Relaxed structures: NiCuZnAl

Films of NiCuZnAl with (110) faces were cut to different thicknesses. Each has the bulk's composition, and bare surfaces. The in-plane lattice was held at the bulk's, and all atoms relaxed.

NiCuZnAl (F-43m), relaxed in PBEsol (VASP):
{"group": "F-43m", "cell": {"a": 5.782}, "sites": [["Al", "4d", 0.25, 0.25, 0.75], ["Cu", "4b", 0, 0, 0.5], ["Ni", "4a", 0, 0, 0], ["Zn", "4c", 0.25, 0.25, 0.25]]}

The (110) surface of NiCuZnAl (F-43m), 4.1 Å film, relaxed in r2SCAN (VASP):
8
Lattice="5.7913 0 0 0 4.095 0 0 0 15.0442" pbc="T T F"
Zn 4.243 0 6.325
Al 1.544 0 6.407
Cu 0.074 2.048 6.544
Ni 2.826 2.048 6.809
Ni 5.721 0 8.235
Cu 2.969 0 8.501
Al 4.44 2.048 8.637
Zn 1.348 2.048 8.719

The (110) surface of NiCuZnAl (F-43m), 4.1 Å film, relaxed in PBEsol (VASP):
8
Lattice="5.7816 0 0 0 4.0882 0 0 0 15.0442" pbc="T T F"
Zn 4.246 0 6.323
Al 1.535 0 6.393
Cu 0.061 2.044 6.56
Ni 2.83 2.044 6.802
Ni 5.721 0 8.242
Cu 2.951 0 8.485
Zn 1.355 2.044 8.721
Al 4.426 2.044 8.651

The (110) surface of NiCuZnAl (F-43m), 6.1 Å film, relaxed in r2SCAN (VASP):
12
Lattice="5.7913 0 0 0 4.095 0 0 0 17.0884" pbc="T T F"
Al 1.488 0 6.414
Zn 4.317 0 6.417
Cu 0.023 2.048 6.505
Ni 2.873 2.048 6.648
Ni 0.008 0 8.544
Cu 2.876 0 8.544
Zn 1.4 2.048 8.544
Al 4.374 2.048 8.544
Ni 2.873 2.048 10.441
Cu 0.023 2.048 10.583
Al 1.488 0 10.674
Zn 4.317 0 10.671

The (110) surface of NiCuZnAl (F-43m), 6.1 Å film, relaxed in PBEsol (VASP):
12
Lattice="5.7816 0 0 0 4.0882 0 0 0 17.0884" pbc="T T F"
Al 1.484 0 6.412
Zn 4.313 0 6.414
Cu 0.011 2.044 6.502
Ni 2.875 2.044 6.651
Ni 0.01 0 8.544
Cu 2.873 0 8.544
Zn 1.396 2.044 8.544
Al 4.371 2.044 8.544
Ni 2.875 2.044 10.437
Cu 0.011 2.044 10.586
Al 1.484 0 10.677
Zn 4.313 0 10.674

The (110) surface of NiCuZnAl (F-43m), 8.2 Å film, relaxed in r2SCAN (VASP):
16
Lattice="5.7913 0 0 0 4.095 0 0 0 19.1326" pbc="T T F"
Al 1.498 0 6.409
Zn 4.314 0 6.428
Cu 0.051 2.048 6.546
Ni 2.845 2.048 6.64
Ni 0.017 0 8.522
Cu 2.866 0 8.534
Al 4.346 2.048 8.523
Zn 1.435 2.048 8.609
Zn 4.331 0 10.523
Al 1.451 0 10.609
Ni 2.913 2.048 10.611
Cu 5.762 2.048 10.599
Ni 5.741 0 12.493
Cu 2.947 0 12.587
Zn 1.419 2.048 12.704
Al 4.394 2.048 12.723

The (110) surface of NiCuZnAl (F-43m), 8.2 Å film, relaxed in PBEsol (VASP):
16
Lattice="5.7816 0 0 0 4.0882 0 0 0 19.1326" pbc="T T F"
Al 1.494 0 6.402
Zn 4.31 0 6.425
Cu 0.048 2.044 6.555
Ni 2.844 2.044 6.649
Ni 0.017 0 8.516
Cu 2.861 0 8.526
Al 4.339 2.044 8.533
Zn 1.432 2.044 8.617
Zn 4.322 0 10.516
Al 1.448 0 10.6
Ni 2.908 2.044 10.617
Cu 5.752 2.044 10.607
Ni 5.735 0 12.483
Cu 2.939 0 12.578
Zn 1.419 2.044 12.708
Al 4.385 2.044 12.731
